Relaxed structures: HfZrB4

In HfZrB4, one Zr atom in 4 was replaced by Na or Ti. All runs used one cell of 24 atoms, in which the atoms and the lattice relaxed.

HfZrB4 (P6/mmm), relaxed in SCAN+rVV10 (VASP):
{"group": "P6/mmm", "cell": {"a": 3.137, "c": 7.018}, "sites": [["B", "4h", "1/3", "2/3", 0.2453], ["Hf", "1a", 0, 0, 0], ["Zr", "1b", 0, 0, 0.5]]}

Na substituting for Zr in HfZrB4 (P6/mmm), 1 in 4, relaxed in r2SCAN (our DFT code):
{"group": "P6/mmm", "cell": {"a": 6.29, "c": 7.088}, "sites": [["B", "4h", "1/3", "2/3", 0.2426], ["B", "12o", 0.1671, 0.3342, 0.2443], ["Hf", "1a", 0, 0, 0], ["Hf", "3f", 0, 0.5, 0], ["Na", "1b", 0, 0, 0.5], ["Zr", "3g", 0, 0.5, 0.5]]}

Na substituting for Zr in HfZrB4 (P6/mmm), 1 in 4, relaxed in PBEsol (GPAW):
{"group": "P6/mmm", "cell": {"a": 6.271, "c": 7.02}, "sites": [["B", "4h", "1/3", "2/3", 0.2444], ["B", "12o", 0.1672, 0.3344, 0.2451], ["Hf", "1a", 0, 0, 0], ["Hf", "3f", 0, 0.5, 0], ["Na", "1b", 0, 0, 0.5], ["Zr", "3g", 0, 0.5, 0.5]]}

Na substituting for Zr in HfZrB4 (P6/mmm), 1 in 4, relaxed in SCAN+rVV10 (VASP):
{"group": "P6/mmm", "cell": {"a": 6.262, "c": 7.065}, "sites": [["B", "4h", "1/3", "2/3", 0.2419], ["B", "12o", 0.167, 0.334, 0.2438], ["Hf", "1a", 0, 0, 0], ["Hf", "3f", 0, 0.5, 0], ["Na", "1b", 0, 0, 0.5], ["Zr", "3g", 0, 0.5, 0.5]]}

Na substituting for Zr in HfZrB4 (P6/mmm), 1 in 4, relaxed in r2SCAN+D3(BJ)-ATM (our DFT code):
{"group": "P6/mmm", "cell": {"a": 6.275, "c": 7.066}, "sites": [["B", "4h", "1/3", "2/3", 0.2427], ["B", "12o", 0.1671, 0.3341, 0.2444], ["Hf", "1a", 0, 0, 0], ["Hf", "3f", 0, 0.5, 0], ["Na", "1b", 0, 0, 0.5], ["Zr", "3g", 0, 0.5, 0.5]]}

Na substituting for Zr in HfZrB4 (P6/mmm), 1 in 4, relaxed in HSE06 (our DFT code):
{"group": "P6/mmm", "cell": {"a": 6.282, "c": 7.06}, "sites": [["B", "4h", "1/3", "2/3", 0.2437], ["B", "12o", 0.1672, 0.3345, 0.2451], ["Hf", "1a", 0, 0, 0], ["Hf", "3f", 0, 0.5, 0], ["Na", "1b", 0, 0, 0.5], ["Zr", "3g", 0, 0.5, 0.5]]}

Ti substituting for Zr in HfZrB4 (P6/mmm), 1 in 4, relaxed in r2SCAN (our DFT code):
{"group": "P6/mmm", "cell": {"a": 6.269, "c": 6.972}, "sites": [["B", "4h", "1/3", "2/3", 0.2478], ["B", "12o", 0.1652, 0.3305, 0.2499], ["Hf", "1a", 0, 0, 0], ["Hf", "3f", 0, 0.5, 0], ["Ti", "1b", 0, 0, 0.5], ["Zr", "3g", 0, 0.5, 0.5]]}

Ti substituting for Zr in HfZrB4 (P6/mmm), 1 in 4, relaxed in PBEsol (GPAW):
{"group": "P6/mmm", "cell": {"a": 6.25, "c": 6.905}, "sites": [["B", "4h", "1/3", "2/3", 0.249], ["B", "12o", 0.1653, 0.3306, 0.251], ["Hf", "1a", 0, 0, 0], ["Hf", "3f", 0, 0.5, 0], ["Ti", "1b", 0, 0, 0.5], ["Zr", "3g", 0, 0.5, 0.5]]}

Ti substituting for Zr in HfZrB4 (P6/mmm), 1 in 4, relaxed in LDA (VASP):
{"group": "P6/mmm", "cell": {"a": 6.21, "c": 6.864}, "sites": [["B", "4h", "1/3", "2/3", 0.248], ["B", "12o", 0.1652, 0.3305, 0.2502], ["Hf", "1a", 0, 0, 0], ["Hf", "3f", 0, 0.5, 0], ["Ti", "1b", 0, 0, 0.5], ["Zr", "3g", 0, 0.5, 0.5]]}

Ti substituting for Zr in HfZrB4 (P6/mmm), 1 in 4, relaxed in SCAN+rVV10 (VASP):
{"group": "P6/mmm", "cell": {"a": 6.242, "c": 6.953}, "sites": [["B", "4h", "1/3", "2/3", 0.2471], ["B", "12o", 0.1654, 0.3307, 0.2491], ["Hf", "1a", 0, 0, 0], ["Hf", "3f", 0, 0.5, 0], ["Ti", "1b", 0, 0, 0.5], ["Zr", "3g", 0, 0.5, 0.5]]}

Ti substituting for Zr in HfZrB4 (P6/mmm), 1 in 4, relaxed in r2SCAN+D3(BJ)-ATM (our DFT code):
{"group": "P6/mmm", "cell": {"a": 6.255, "c": 6.95}, "sites": [["B", "4h", "1/3", "2/3", 0.2478], ["B", "12o", 0.1652, 0.3305, 0.2499], ["Hf", "1a", 0, 0, 0], ["Hf", "3f", 0, 0.5, 0], ["Ti", "1b", 0, 0, 0.5], ["Zr", "3g", 0, 0.5, 0.5]]}

Ti substituting for Zr in HfZrB4 (P6/mmm), 1 in 4, relaxed in HSE06 (our DFT code):
{"group": "P6/mmm", "cell": {"a": 6.26, "c": 6.939}, "sites": [["B", "4h", "1/3", "2/3", 0.249], ["B", "12o", 0.1652, 0.3304, 0.251], ["Hf", "1a", 0, 0, 0], ["Hf", "3f", 0, 0.5, 0], ["Ti", "1b", 0, 0, 0.5], ["Zr", "3g", 0, 0.5, 0.5]]}
